Relaxed structures: Ca2SeF2

In Ca2SeF2, a fraction x of the Se atoms was replaced by S. Every composition used one cell of 10 atoms with 2 of these sites, and the atoms and the lattice relaxed.

Ca2SeF2 (Fmmm), relaxed in HSE06 (our DFT code):
{"group": "Fmmm", "cell": {"a": 5.37, "b": 5.371, "c": 12.255}, "sites": [["Ca", "8i", 0, 0, 0.3584], ["F", "8f", 0.25, 0.25, 0.25], ["Se", "4a", 0, 0, 0]]}

Ca2SeF2 (started in Fmmm), relaxed in PBEsol (our DFT code):
{"group": "I4/mmm", "cell": {"a": 3.76, "c": 12.114}, "sites": [["Ca", "4e", 0, 0, 0.3589], ["F", "4d", 0, 0.5, 0.25], ["Se", "2a", 0, 0, 0]]}

Ca2SeF2 (started in Fmmm), relaxed in r2SCAN (our DFT code):
{"group": "I4/mmm", "cell": {"a": 3.787, "c": 12.187}, "sites": [["Ca", "4e", 0, 0, 0.3587], ["F", "4d", 0, 0.5, 0.25], ["Se", "2a", 0, 0, 0]]}

Ca2SeF2 (Fmmm), relaxed in BEEF-vdW (VASP):
{"group": "Fmmm", "cell": {"a": 5.455, "b": 5.456, "c": 12.458}, "sites": [["Ca", "8i", 0, 0, 0.3588], ["F", "8f", 0.25, 0.25, 0.25], ["Se", "4a", 0, 0, 0]]}

Ca2SeF2 (Fmmm), relaxed in r2SCAN+SOC (our DFT code):
{"group": "Fmmm", "cell": {"a": 5.355, "b": 5.356, "c": 12.187}, "sites": [["Ca", "8i", 0, 0, 0.3587], ["F", "8f", 0.25, 0.25, 0.25], ["Se", "4a", 0, 0, 0]]}

Ca2SeF2 (started in Fmmm), relaxed in PBE0 (our DFT code):
{"group": "I4/mmm", "cell": {"a": 3.796, "c": 12.247}, "sites": [["Ca", "4e", 0, 0, 0.3584], ["F", "4d", 0, 0.5, 0.25], ["Se", "2a", 0, 0, 0]]}

Ca2SeF2 (Fmmm), relaxed in WC (SIESTA):
{"group": "Fmmm", "cell": {"a": 5.313, "b": 5.319, "c": 12.117}, "sites": [["Ca", "8i", 0, 0, 0.3588], ["F", "8f", 0.25, 0.25, 0.25], ["Se", "4a", 0, 0, 0]]}

Ca4SeSF4 (Cmmm), relaxed in PBEsol (our DFT code):
{"group": "Cmmm", "cell": {"a": 5.256, "b": 12.042, "c": 5.256}, "sites": [["Ca", "4i", 0, 0.3609, 0], ["Ca", "4j", 0, 0.1391, 0.5], ["F", "8m", 0.25, 0.25, 0.2498], ["S", "2a", 0, 0, 0], ["Se", "2c", 0, 0.5, 0.5]]}

Ca4SeSF4 (Cmmm), relaxed in r2SCAN (our DFT code):
{"group": "Cmmm", "cell": {"a": 5.294, "b": 12.115, "c": 5.294}, "sites": [["Ca", "4i", 0, 0.3606, 0], ["Ca", "4j", 0, 0.1394, 0.5], ["F", "8m", 0.25, 0.25, 0.2498], ["S", "2a", 0, 0, 0], ["Se", "2c", 0, 0.5, 0.5]]}

Ca4SeSF4 (Cmmm), relaxed in BEEF-vdW (VASP):
{"group": "Cmmm", "cell": {"a": 5.39, "b": 12.374, "c": 5.39}, "sites": [["Ca", "4i", 0, 0.3608, 0], ["Ca", "4j", 0, 0.1393, 0.5], ["F", "8m", 0.25, 0.25, 0.2498], ["S", "2a", 0, 0, 0], ["Se", "2c", 0, 0.5, 0.5]]}

Ca4SeSF4 (Cmmm), relaxed in r2SCAN+SOC (our DFT code):
{"group": "Cmmm", "cell": {"a": 5.294, "b": 12.115, "c": 5.294}, "sites": [["Ca", "4i", 0, 0.3606, 0], ["Ca", "4j", 0, 0.1394, 0.5], ["F", "8m", 0.25, 0.25, 0.2498], ["S", "2a", 0, 0, 0], ["Se", "2c", 0, 0.5, 0.5]]}

Ca4SeSF4 (Cmmm), relaxed in PBE0 (our DFT code):
{"group": "Cmmm", "cell": {"a": 5.306, "b": 12.17, "c": 5.306}, "sites": [["Ca", "4i", 0, 0.3604, 0], ["Ca", "4j", 0, 0.1396, 0.5], ["F", "8m", 0.25, 0.25, 0.2498], ["S", "2a", 0, 0, 0], ["Se", "2c", 0, 0.5, 0.5]]}

Ca4SeSF4 (Cmmm), relaxed in WC (SIESTA):
{"group": "Cmmm", "cell": {"a": 5.255, "b": 12.045, "c": 5.256}, "sites": [["Ca", "4i", 0, 0.3608, 0], ["Ca", "4j", 0, 0.1393, 0.5], ["F", "8m", 0.25, 0.25, 0.2498], ["S", "2a", 0, 0, 0], ["Se", "2c", 0, 0.5, 0.5]]}

Ca2SF2 (I4/mmm), relaxed in HSE06 (our DFT code):
{"group": "I4/mmm", "cell": {"a": 3.708, "c": 12.091}, "sites": [["Ca", "4e", 0, 0, 0.3625], ["F", "4d", 0, 0.5, 0.25], ["S", "2a", 0, 0, 0]]}

Ca2SF2 (I4/mmm), relaxed in PBEsol (our DFT code):
{"group": "I4/mmm", "cell": {"a": 3.672, "c": 11.962}, "sites": [["Ca", "4e", 0, 0, 0.363], ["F", "4d", 0, 0.5, 0.25], ["S", "2a", 0, 0, 0]]}

Ca2SF2 (I4/mmm), relaxed in PBE0 (our DFT code):
{"group": "I4/mmm", "cell": {"a": 3.706, "c": 12.084}, "sites": [["Ca", "4e", 0, 0, 0.3625], ["F", "4d", 0, 0.5, 0.25], ["S", "2a", 0, 0, 0]]}
